Computed properties of B3Al5As3P5 (R3m)

This crystal was modelled from Ga3Al5As3Sb5 (R3m; itself made from AlSb by substitution) by replacing Ga by B, then replacing Sb by P.

Method
The geometry is from r2SCAN (500 eV cutoff) under symmetry constraints. Single-point runs followed with the hybrid HSE06. Values from PBEsol follow a separate relaxation.

Computing times, on virtual CPUs of a shared AMD EPYC server
Method | k-points | One run
r2SCAN | 7×7×7 | 3.3 min on 1 CPU
PBEsol | 7×7×7 | 1.8 min on 1 CPU
HISS | 4×4×4 | 86 s on 2 CPUs
HSE06 | 7×7×7 | 57 s on 12 CPUs
One run is the wall time to compute the 16-atom cell from scratch, at fixed geometry with those k-points, plus any analysis of its bands, orbitals and charges, which differs between methods.

The formation energy's elemental references include orthorhombic P.

Structure
data_B3Al5As3P5
_symmetry_space_group_name_H-M 'R3m'
_symmetry_Int_Tables_number 160
_cell_length_a 3.685
_cell_length_b 3.685
_cell_length_c 73.558
_cell_angle_alpha 90
_cell_angle_beta 90
_cell_angle_gamma 120
loop_
_atom_site_label
_atom_site_fract_x
_atom_site_fract_y
_atom_site_fract_z
Al1 0 0 0.0027
Al2 0 0 0.1192
Al3 0 0 0.4991
Al4 0 0 0.8789
Al5 0 0 0.6252
B1 0 0 0.3751
B2 0 0 0.7455
B3 0 0 0.2513
As1 0 0 0.7174
As2 0 0 0.4661
As3 0 0 0.846
P1 0 0 0.3482
P2 0 0 0.087
P3 0 0 0.2244
P4 0 0 0.593
P5 0 0 0.9707

Stability
At 0 K, the machine-learned potential PET-MAD-S 1.6 finds no imaginary vibration in a supercell of 64 atoms.

Properties
Property | r2SCAN | HSE06 | PBEsol
Band gap (eV) | 0.87 | 1.30 | 0.40
Formation energy (eV/atom) | −0.313 | n/a | −0.187
Volume per atom (Å³) | 18.02 | n/a | 17.83
Harmonic-mean electron mass (m_e) | 0.251 | n/a | 0.373

In r2SCAN the gap is direct; the valence edge is mainly As p; the conduction edge is mainly B s and B p. The hybrid HISS in a DFT program disagrees on the band gap, giving 1.64 eV.